Relaxed structures: SnSe2

A uniaxial stress strained SnSe2 along [0001]. Positive strain is tensile. The atoms and the rest of the lattice relaxed, so that the only stress is the imposed one.

SnSe2 (P-3m1), -0.75% uniaxial strain along [0001], relaxed in PBE+D3(BJ) (VASP):
{"group": "P-3m1", "cell": {"a": 3.846, "c": 5.962}, "sites": [["Se", "2d", "1/3", "2/3", 0.2669], ["Sn", "1a", 0, 0, 0]]}

SnSe2 (P-3m1), -1.5% uniaxial strain along [0001], relaxed in PBE+D3(BJ) (VASP):
{"group": "P-3m1", "cell": {"a": 3.85, "c": 5.917}, "sites": [["Se", "2d", "1/3", "2/3", 0.2684], ["Sn", "1a", 0, 0, 0]]}

SnSe2 (P-3m1), -2.25% uniaxial strain along [0001], relaxed in PBE+D3(BJ) (VASP):
{"group": "P-3m1", "cell": {"a": 3.855, "c": 5.872}, "sites": [["Se", "2d", "1/3", "2/3", 0.27], ["Sn", "1a", 0, 0, 0]]}

SnSe2 (P-3m1), -2.25% uniaxial strain along [0001], relaxed in LDA (GPAW):
{"group": "P-3m1", "cell": {"a": 3.811, "c": 5.751}, "sites": [["Se", "2d", "1/3", "2/3", 0.2723], ["Sn", "1a", 0, 0, 0]]}

SnSe2 (P-3m1), -2.25% uniaxial strain along [0001], relaxed in r2SCAN+rVV10 (VASP):
{"group": "P-3m1", "cell": {"a": 3.839, "c": 6.096}, "sites": [["Se", "2d", "1/3", "2/3", 0.2576], ["Sn", "1a", 0, 0, 0]]}

SnSe2 (P-3m1), -2.25% uniaxial strain along [0001], other dimensions held, relaxed in PBE+D3(BJ) (VASP):
{"group": "P-3m1", "cell": {"a": 3.841, "c": 5.872}, "sites": [["Se", "2d", "1/3", "2/3", 0.2706], ["Sn", "1a", 0, 0, 0]]}
